Relaxed structures: Al8N2P4SbAs

A uniaxial stress strained Al8N2P4SbAs along [001]. Positive strain is tensile. Indices refer to the conventional cell of the ordered crystal (Amm2). The atoms and the rest of the lattice relaxed, so that the only stress is the imposed one.

Al8N2P4SbAs (Amm2), -0.75% uniaxial strain along [001], relaxed in r2SCAN (VASP):
{"group": "Amm2", "cell": {"a": 7.663, "b": 7.487, "c": 10.292}, "sites": [["Al", "4c", 0.2937, 0, 0.4874], ["Al", "4c", 0.3042, 0, 0.9932], ["Al", "4d", 0, 0.2363, 0.2213], ["Al", "4e", 0.5, 0.247, 0.7866], ["As", "2a", 0, 0, 0.3778], ["N", "2b", 0.5, 0, 0.3801], ["N", "2b", 0.5, 0, 0.8796], ["P", "8f", 0.2774, 0.2493, 0.6268], ["Sb", "2a", 0, 0, 0.8783]]}

Al8N2P4SbAs (Amm2), -0.75% uniaxial strain along [001], relaxed in PBEsol (VASP):
{"group": "Amm2", "cell": {"a": 7.693, "b": 7.421, "c": 10.271}, "sites": [["Al", "4c", 0.2949, 0, 0.4862], ["Al", "4c", 0.3054, 0, 0.9928], ["Al", "4d", 0, 0.2355, 0.2174], ["Al", "4e", 0.5, 0.2474, 0.7893], ["As", "2a", 0, 0, 0.3797], ["N", "2b", 0.5, 0, 0.3787], ["N", "2b", 0.5, 0, 0.8786], ["P", "8f", 0.2794, 0.2487, 0.6279], ["Sb", "2a", 0, 0, 0.88]]}

Al8N2P4SbAs (Amm2), -1.5% uniaxial strain along [001], relaxed in r2SCAN (VASP):
{"group": "Amm2", "cell": {"a": 7.683, "b": 7.506, "c": 10.214}, "sites": [["Al", "4c", 0.2939, 0, 0.4873], ["Al", "4c", 0.3043, 0, 0.9931], ["Al", "4d", 0, 0.2362, 0.2211], ["Al", "4e", 0.5, 0.247, 0.7869], ["As", "2a", 0, 0, 0.3781], ["N", "2b", 0.5, 0, 0.38], ["N", "2b", 0.5, 0, 0.8794], ["P", "8f", 0.2773, 0.2494, 0.6268], ["Sb", "2a", 0, 0, 0.8785]]}

Al8N2P4SbAs (Amm2), -1.5% uniaxial strain along [001], relaxed in PBEsol (VASP):
{"group": "Amm2", "cell": {"a": 7.714, "b": 7.439, "c": 10.193}, "sites": [["Al", "4c", 0.295, 0, 0.4861], ["Al", "4c", 0.3054, 0, 0.9926], ["Al", "4d", 0, 0.2354, 0.2171], ["Al", "4e", 0.5, 0.2474, 0.7896], ["As", "2a", 0, 0, 0.38], ["N", "2b", 0.5, 0, 0.3785], ["N", "2b", 0.5, 0, 0.8784], ["P", "8f", 0.2793, 0.2487, 0.628], ["Sb", "2a", 0, 0, 0.8802]]}

Al8N2P4SbAs (Amm2), -2.25% uniaxial strain along [001], relaxed in r2SCAN (VASP):
{"group": "Amm2", "cell": {"a": 7.704, "b": 7.525, "c": 10.137}, "sites": [["Al", "4c", 0.294, 0, 0.4872], ["Al", "4c", 0.3044, 0, 0.993], ["Al", "4d", 0, 0.2361, 0.2209], ["Al", "4e", 0.5, 0.247, 0.7872], ["As", "2a", 0, 0, 0.3784], ["N", "2b", 0.5, 0, 0.3799], ["N", "2b", 0.5, 0, 0.8793], ["P", "8f", 0.2772, 0.2494, 0.6268], ["Sb", "2a", 0, 0, 0.8786]]}

Al8N2P4SbAs (Amm2), -2.25% uniaxial strain along [001], relaxed in PBEsol (VASP):
{"group": "Amm2", "cell": {"a": 7.736, "b": 7.458, "c": 10.116}, "sites": [["Al", "4c", 0.2951, 0, 0.4859], ["Al", "4c", 0.3055, 0, 0.9925], ["Al", "4d", 0, 0.2353, 0.2168], ["Al", "4e", 0.5, 0.2474, 0.79], ["As", "2a", 0, 0, 0.3804], ["N", "2b", 0.5, 0, 0.3784], ["N", "2b", 0.5, 0, 0.8782], ["P", "8f", 0.2791, 0.2488, 0.628], ["Sb", "2a", 0, 0, 0.8804]]}

Al8N2P4SbAs (Amm2), -2.25% uniaxial strain along [001], other dimensions held, relaxed in r2SCAN (VASP):
{"group": "Amm2", "cell": {"a": 7.645, "b": 7.468, "c": 10.137}, "sites": [["Al", "4c", 0.2936, 0, 0.4871], ["Al", "4c", 0.3042, 0, 0.9931], ["Al", "4d", 0, 0.2358, 0.2204], ["Al", "4e", 0.5, 0.2471, 0.7878], ["As", "2a", 0, 0, 0.3786], ["N", "2b", 0.5, 0, 0.3795], ["N", "2b", 0.5, 0, 0.8789], ["P", "8f", 0.2777, 0.2492, 0.627], ["Sb", "2a", 0, 0, 0.8785]]}

Al8N2P4SbAs (Amm2), -2.25% uniaxial strain along [001], other dimensions held, relaxed in PBEsol (VASP):
{"group": "Amm2", "cell": {"a": 7.672, "b": 7.402, "c": 10.116}, "sites": [["Al", "4c", 0.2946, 0, 0.4859], ["Al", "4c", 0.3053, 0, 0.9926], ["Al", "4d", 0, 0.2349, 0.2162], ["Al", "4e", 0.5, 0.2475, 0.7906], ["As", "2a", 0, 0, 0.3805], ["N", "2b", 0.5, 0, 0.378], ["N", "2b", 0.5, 0, 0.8779], ["P", "8f", 0.2798, 0.2486, 0.6282], ["Sb", "2a", 0, 0, 0.8801]]}
